Relaxed structures: BiOI

Sheets with different numbers of (001) layers were taken from layered BiOI, stacked as in the bulk. Each sheet stands free in vacuum, and its atoms and in-plane lattice relaxed.

BiOI (P4/nmm), relaxed in r2SCAN+D3(BJ) (VASP):
{"group": "P4/nmm", "origin": 2, "cell": {"a": 3.994, "c": 9.249}, "sites": [["Bi", "2c", 0.25, 0.25, 0.8677], ["I", "2c", 0.25, 0.25, 0.3311], ["O", "2a", 0.25, 0.75, 0]]}

BiOI (P4/nmm), relaxed in revPBE+D3(BJ) (CP2K):
{"group": "P4/nmm", "origin": 2, "cell": {"a": 4.018, "c": 8.902}, "sites": [["Bi", "2c", 0.25, 0.25, 0.8599], ["I", "2c", 0.25, 0.25, 0.3416], ["O", "2a", 0.25, 0.75, 0]]}

A sheet of BiOI (P4/nmm), 1 layer, relaxed in r2SCAN+D3(BJ) (VASP):
6
Lattice="3.9892 0 0 0 3.9892 0 0 0 19.1332" pbc="T T F"
I 1.995 0 6.481
Bi 0 1.995 8.339
O 0 0 9.567
O 1.995 1.995 9.567
Bi 1.995 0 10.794
I 0 1.995 12.653

A sheet of BiOI (P4/nmm), 1 layer, relaxed in revPBE+D3(BJ) (CP2K):
6
Lattice="4.0092 0 0 0 4.0092 0 0 0 19.1332" pbc="T T F"
I 2.005 0 6.468
Bi 0 2.005 8.315
O 0 0 9.567
O 2.005 2.005 9.567
Bi 2.005 0 10.818
I 0 2.005 12.665

A sheet of BiOI (P4/nmm), 2 layers, relaxed in r2SCAN+D3(BJ) (VASP):
12
Lattice="3.9905 0 0 0 3.9905 0 0 0 28.2496" pbc="T T F"
I 1.995 0 6.382
Bi 0 1.995 8.24
O 0 0 9.467
O 1.995 1.995 9.467
Bi 1.995 0 10.693
I 0 1.995 12.539
I 1.995 0 15.711
Bi 0 1.995 17.557
O 0 0 18.783
O 1.995 1.995 18.783
Bi 1.995 0 20.009
I 0 1.995 21.867

A sheet of BiOI (P4/nmm), 2 layers, relaxed in revPBE+D3(BJ) (CP2K):
12
Lattice="4.0163 0 0 0 4.0163 0 0 0 28.2496" pbc="T T F"
I 2.008 0 6.614
Bi 0 2.008 8.457
O 0 0 9.705
O 2.008 2.008 9.705
Bi 2.008 0 10.952
I 0 2.008 12.738
I 2.008 0 15.512
Bi 0 2.008 17.298
O 0 0 18.545
O 2.008 2.008 18.545
Bi 2.008 0 19.792
I 0 2.008 21.635

A sheet of BiOI (P4/nmm), 3 layers, relaxed in r2SCAN+D3(BJ) (VASP):
18
Lattice="3.9927 0 0 0 3.9927 0 0 0 37.366" pbc="T T F"
I 1.996 0 6.348
Bi 0 1.996 8.204
O 0 0 9.429
O 1.996 1.996 9.429
Bi 1.996 0 10.654
I 0 1.996 12.494
I 1.996 0 15.62
Bi 0 1.996 17.459
O 0 0 18.683
O 1.996 1.996 18.683
Bi 1.996 0 19.907
I 0 1.996 21.746
I 1.996 0 24.872
Bi 0 1.996 26.712
O 0 0 27.937
O 1.996 1.996 27.937
Bi 1.996 0 29.162
I 0 1.996 31.018

A sheet of BiOI (P4/nmm), 3 layers, relaxed in revPBE+D3(BJ) (CP2K):
18
Lattice="4.0158 0 0 0 4.0158 0 0 0 37.366" pbc="T T F"
I 2.008 0 6.707
Bi 0 2.008 8.55
O 0 0 9.796
O 2.008 2.008 9.796
Bi 2.008 0 11.044
I 0 2.008 12.837
I 2.008 0 15.645
Bi 0 2.008 17.437
O 0 0 18.683
O 2.008 2.008 18.683
Bi 2.008 0 19.929
I 0 2.008 21.721
I 2.008 0 24.529
Bi 0 2.008 26.322
O 0 0 27.57
O 2.008 2.008 27.57
Bi 2.008 0 28.816
I 0 2.008 30.659
